Relaxed structures: MnNi14Sn

One point defect at a time was put into MnNi14Sn: Ni vacancy (site 2 of 5); Ni vacancy (site 5 of 5); O interstitial. The perfect cell has 32 atoms. Its lattice was held, and the atoms relaxed.

MnNi14Sn (P4/mmm), spin-polarized, relaxed in PBEsol:
{"group": "P4/mmm", "cell": {"a": 5.007, "c": 7.029}, "sites": [["Mn", "1a", 0, 0, 0], ["Ni", "1b", 0, 0, 0.5], ["Ni", "1d", 0.5, 0.5, 0.5], ["Ni", "2e", 0, 0.5, 0.5], ["Ni", "2f", 0, 0.5, 0], ["Ni", "8r", 0.2451, 0.2451, 0.2603], ["Sn", "1c", 0.5, 0.5, 0]]}

A neutral Ni vacancy (site 2 of 5) in MnNi14Sn (P4/mmm), 32-atom cell, spin-polarized, relaxed in PBEsol:
{"group": "I4/mmm", "cell": {"a": 7.081, "c": 14.059}, "sites": [["Mn", "4d", 0, 0.5, 0.25], ["Ni", "2a", 0, 0, 0], ["Ni", "4c", 0, 0.5, 0], ["Ni", "8f", 0.25, 0.25, 0.25], ["Ni", "8h", 0.2483, 0.2483, 0], ["Ni", "16n", 0, 0.252, 0.3828], ["Ni", "16n", 0, 0.2555, 0.1204], ["Sn", "4e", 0, 0, 0.2508]]}

A neutral Ni vacancy (site 2 of 5) in MnNi14Sn (P4/mmm), 32-atom cell, spin-polarized, relaxed in r2SCAN (doubtful):
{"group": "I4/mmm", "cell": {"a": 7.119, "c": 14.182}, "sites": [["Mn", "4d", 0, 0.5, 0.25], ["Ni", "2a", 0, 0, 0], ["Ni", "4c", 0, 0.5, 0], ["Ni", "8f", 0.25, 0.25, 0.25], ["Ni", "8h", 0.2485, 0.2485, 0], ["Ni", "16n", 0, 0.2519, 0.3838], ["Ni", "16n", 0, 0.2536, 0.1194], ["Sn", "4e", 0, 0, 0.2513]]}

A neutral Ni vacancy (site 5 of 5) in MnNi14Sn (P4/mmm), 32-atom cell, spin-polarized, relaxed in PBEsol:
31
Lattice="-5.0067 5.0067 0 -5.0067 -5.0067 0 5.0067 0 7.0293" pbc="T T T"
Mn -4.966 -4.966 0.037
Sn -2.589 -2.589 0.132
Ni -6.238 -1.231 1.823
Ni -3.795 -1.192 1.843
Ni -1.22 -1.22 1.836
Ni -6.199 1.211 1.843
Ni -3.77 1.236 1.836
Ni -1.211 1.238 1.825
Ni -3.768 3.796 1.825
Ni -2.511 -4.999 3.494
Ni -4.999 -2.511 3.494
Ni -2.525 -2.525 3.473
Ni -5.013 -0.006 3.533
Ni -2.496 0.007 3.512
Ni 0.032 0.032 3.478
Ni -5 2.511 3.512
Ni -2.495 2.512 3.513
Ni -1.232 -3.783 5.194
Ni -3.783 -1.232 5.194
Ni -1.225 -1.225 5.165
Ni 1.242 -1.234 5.208
Ni -3.772 1.235 5.21
Ni -1.234 1.242 5.208
Ni 1.225 1.225 5.178
Ni -1.245 3.762 5.221
Ni -0.04 -2.465 7.013
Ni -2.465 -0.04 7.013
Mn 0.016 0.016 7.013
Ni 2.528 -0.042 7.027
Ni -0.042 2.528 7.027
Sn 2.475 2.475 7.016

A neutral Ni vacancy (site 5 of 5) in MnNi14Sn (P4/mmm), 32-atom cell, spin-polarized, relaxed in r2SCAN (doubtful):
31
Lattice="-5.0342 5.0342 0 -5.0342 -5.0342 0 5.0342 0 7.091" pbc="T T T"
Mn -4.98 -4.98 0.058
Sn -2.606 -2.606 0.124
Ni -6.27 -1.236 1.853
Ni -3.808 -1.202 1.87
Ni -1.229 -1.229 1.874
Ni -6.236 1.226 1.87
Ni -3.787 1.248 1.878
Ni -1.247 1.251 1.86
Ni -3.784 3.788 1.86
Ni -5.03 -2.52 3.525
Ni -2.539 -2.539 3.506
Ni 0.004 -2.514 3.548
Ni -7.555 0.004 3.525
Ni -2.514 0.004 3.548
Ni 0.034 0.034 3.503
Ni -5.042 -0.007 3.563
Ni -2.509 2.525 3.551
Ni -1.242 -3.802 5.229
Ni -3.802 -1.242 5.229
Ni -1.24 -1.24 5.192
Ni 1.257 -1.239 5.24
Ni -3.793 1.241 5.234
Ni 1.235 1.235 5.193
Ni -1.239 1.257 5.24
Ni -1.254 3.78 5.253
Ni -0.046 -2.47 7.069
Ni -2.47 -0.046 7.069
Mn 0.022 0.022 7.073
Ni 2.55 -0.045 7.09
Sn 2.486 2.486 7.074
Ni -0.045 2.55 7.09

A neutral O interstitial in MnNi14Sn (P4/mmm), 32-atom cell, spin-polarized, relaxed in PBEsol:
{"group": "I4mm", "cell": {"a": 7.081, "c": 14.059}, "sites": [["Mn", "4b", 0, 0.5, 0.0041], ["Ni", "2a", 0, 0, 0.2528], ["Ni", "2a", 0, 0, 0.739], ["Ni", "4b", 0, 0.5, 0.2548], ["Ni", "8c", 0.248, 0.248, 0.2528], ["Ni", "8c", 0.2486, 0.2486, 0.0043], ["Ni", "8d", 0, 0.2505, 0.3738], ["Ni", "8d", 0, 0.2582, 0.6314], ["Ni", "8d", 0, 0.2628, 0.1363], ["Ni", "8d", 0, 0.2682, 0.8758], ["O", "2a", 0, 0, 0.8658], ["Sn", "2a", 0, 0, 0.0233], ["Sn", "2a", 0, 0, 0.5046]]}

A neutral O interstitial in MnNi14Sn (P4/mmm), 32-atom cell, spin-polarized, relaxed in r2SCAN (doubtful):
{"group": "I4mm", "cell": {"a": 7.119, "c": 14.182}, "sites": [["Mn", "4b", 0, 0.5, 0.0043], ["Ni", "2a", 0, 0, 0.2526], ["Ni", "2a", 0, 0, 0.7389], ["Ni", "4b", 0, 0.5, 0.2545], ["Ni", "8c", 0.2474, 0.2474, 0.2529], ["Ni", "8c", 0.2488, 0.2488, 0.0043], ["Ni", "8d", 0, 0.249, 0.3727], ["Ni", "8d", 0, 0.2584, 0.6326], ["Ni", "8d", 0, 0.2608, 0.1371], ["Ni", "8d", 0, 0.2693, 0.8741], ["O", "2a", 0, 0, 0.8679], ["Sn", "2a", 0, 0, 0.0227], ["Sn", "2a", 0, 0, 0.5051]]}
